Hf3ZrTi4Ge4 (Amm2)

Hf3ZrTi4Ge4 was built from HfTiGe (I4/mmm) by replacing 25% of the Hf by Zr in an ordered pattern.

VASP relaxed the cell in r2SCAN, with PBE PAW potentials (Ti_sv, Ge_d, Zr_sv, Hf_pv), a 500 eV cutoff, Gaussian smearing of 0.1 eV. A copy was also relaxed with PBEsol (Quantum ESPRESSO) and the machine-learned potential PET-OMat-S.

Computing times, on virtual CPUs of a shared Intel Xeon server
Method | k-points | One run
r2SCAN (VASP) | 6×6×6 | not given
r2SCAN (GPAW) | 6×6×6 | 13 min on 8 CPUs
PBEsol (Quantum ESPRESSO) | 6×6×6 | not given
PET-OMat-S | n/a | under 1 s on 1 CPU
One run is the wall time to compute the 12-atom cell from scratch, at fixed geometry with those k-points, plus any analysis of its bands, orbitals and charges, which differs between methods.

The density of states is a broadened average over interpolated bands, and can be 20% or more from the value at the Fermi level itself.

Property | Method and value
Formation energy (eV/atom) | r2SCAN gives −0.744, PBEsol gives −0.754, PET-OMat-S gives −0.691
Volume per atom (Å³) | r2SCAN gives 17.72, PBEsol gives 17.28, PET-OMat-S gives 17.84
Bulk modulus (GPa) | PET-OMat-S gives 128
Density of states within 0.4 eV of E_F (states/eV per atom) | r2SCAN gives 0.86, PBEsol gives 0.87

It has no band gap in r2SCAN, and the states at the Fermi level are mainly Ti d.

At 0 K, PET-OMat-S finds no imaginary vibration in a supercell of 48 atoms.

The crystal is orthorhombic (Amm2). Its primitive cell in fractional coordinates:
a, b, c = 5.355, 5.353, 7.886 Å; α, β, γ = 109.84°, 90°, 90°
Ti 0.7495 0.25 0.9995
Ti 0.2505 0.7495 0.9995
Ti 0.2505 0.25 0.9995
Ti 0.7495 0.7495 0.9995
Ge 0 0.369 0.7381
Ge 0.5 0.868 0.736
Ge 0.5 0.1315 0.263
Ge 0 0.6314 0.2629
Zr 0 0.1799 0.3598
Hf 0.5 0.679 0.3581
Hf 0.5 0.3211 0.6422
Hf 0 0.8209 0.6419